Relaxed structures: CsBSe3

Films of CsBSe3 with (001) faces were cut to different thicknesses. Each has the bulk's composition, and bare surfaces. The in-plane lattice was held at the bulk's, and all atoms relaxed.

CsBSe3 (P21/c), relaxed in PBEsol (GPAW):
{"group": "P2_1/c", "cell": {"a": 7.496, "b": 12.646, "c": 6.156, "beta": 105.77}, "sites": [["B", "4e", 0.2942, 0.7303, 0.8293], ["Cs", "4e", 0.2593, 0.0768, 0.7071], ["Se", "4e", 0.0586, 0.6827, 0.3283], ["Se", "4e", 0.1994, 0.5918, 0.6703], ["Se", "4e", 0.4514, 0.6941, 0.1472]]}

The (001) surface of CsBSe3 (P21/c), 5.9 Å film, relaxed in PBEsol (GPAW):
20
Lattice="7.4972 0 0 0 12.6433 0 0 0 17.1781" pbc="T T F"
Se 5.127 2.498 4.959
Se 0.385 1.379 6.485
Se 2.372 8.27 6.608
B 6.142 2.367 6.698
Se 4.385 1.216 6.822
Cs 6.356 10.64 6.782
Cs 2.605 4.502 6.886
Se 6.305 4.026 7.866
B 3.127 9.205 8.068
Se 2.343 10.987 8.4
Se 1.002 1.657 8.779
B 0.219 3.439 9.11
Se 4.538 8.617 9.312
Cs 0.741 8.142 10.292
Cs 4.487 2.003 10.397
Se 6.458 11.427 10.356
B 4.701 10.276 10.48
Se 0.974 4.374 10.57
Se 2.961 11.264 10.693
Se 5.716 10.146 12.219

The (001) surface of CsBSe3 (P21/c), 8.9 Å film, relaxed in PBEsol (GPAW):
30
Lattice="7.4972 0 0 0 12.6433 0 0 0 20.1406" pbc="T T F"
Se 6.264 3.771 4.994
Se 3.376 9.243 5.398
Cs 6.372 11.472 5.806
Se 4.769 2.278 6.076
Cs 3.681 5.876 6.777
B 6.57 3.051 6.863
Se 0.665 1.818 6.972
B 3.395 9.599 7.255
Se 1.723 10.246 8.069
Se 6.397 4.304 8.446
Se 4.966 9.357 8.424
Se 0.289 1.353 9.277
Cs 3.943 1.676 9.566
B 0.021 3.298 9.837
Se 1.62 4.558 9.907
Se 2.562 10.88 10.233
B 4.161 9.62 10.303
Cs 0.239 7.998 10.574
Se 3.893 7.675 10.864
Se 6.713 3.035 11.717
Se 5.282 10.626 11.694
Se 2.46 3.925 12.072
B 0.787 3.278 12.886
Se 3.517 8.14 13.169
B 5.11 9.372 13.278
Cs 0.501 12.197 13.363
Se 6.91 8.599 14.065
Cs 5.307 5.15 14.335
Se 0.806 2.921 14.743
Se 5.416 10.093 15.146

The (001) surface of CsBSe3 (P21/c), 11.8 Å film, relaxed in PBEsol (GPAW):
40
Lattice="7.4972 0 0 0 12.6433 0 0 0 23.103" pbc="T T F"
Se 3.652 9.269 5.267
Se 5.499 4.571 5.545
Cs 6.402 11.959 5.935
Se 4.447 2.641 6.45
Se 0.477 2.709 6.468
Cs 2.636 6.046 7.012
B 6.242 3.508 7.117
B 3.522 9.611 7.11
Se 1.717 10.005 7.811
Se 5.005 9.557 8.412
Se 0.862 1.511 8.488
Se 6.316 4.18 9.027
Cs 4.32 1.229 9.797
B 0.374 3.028 9.767
Se 2.301 10.795 10.001
Se 2.043 4.201 10.142
B 4.008 9.691 10.197
Cs 0.035 7.899 10.541
Se 3.688 7.755 10.806
Se 7.405 1.981 11.484
Se 5.11 10.663 11.619
Se 1.331 4.889 12.297
Cs 4.983 4.745 12.562
B 1.01 2.952 12.906
Se 2.975 8.443 12.961
Se 2.718 1.849 13.102
B 4.645 9.615 13.336
Cs 0.698 11.415 13.306
Se 6.2 8.463 14.076
Se 4.156 11.133 14.615
Se 0.013 3.086 14.692
Se 3.302 2.639 15.292
B 1.496 3.033 15.993
B 6.274 9.135 15.986
Cs 2.382 6.597 16.091
Se 4.542 9.935 16.635
Se 0.571 10.002 16.653
Cs 6.114 0.684 17.168
Se 7.017 8.072 17.558
Se 1.367 3.374 17.836
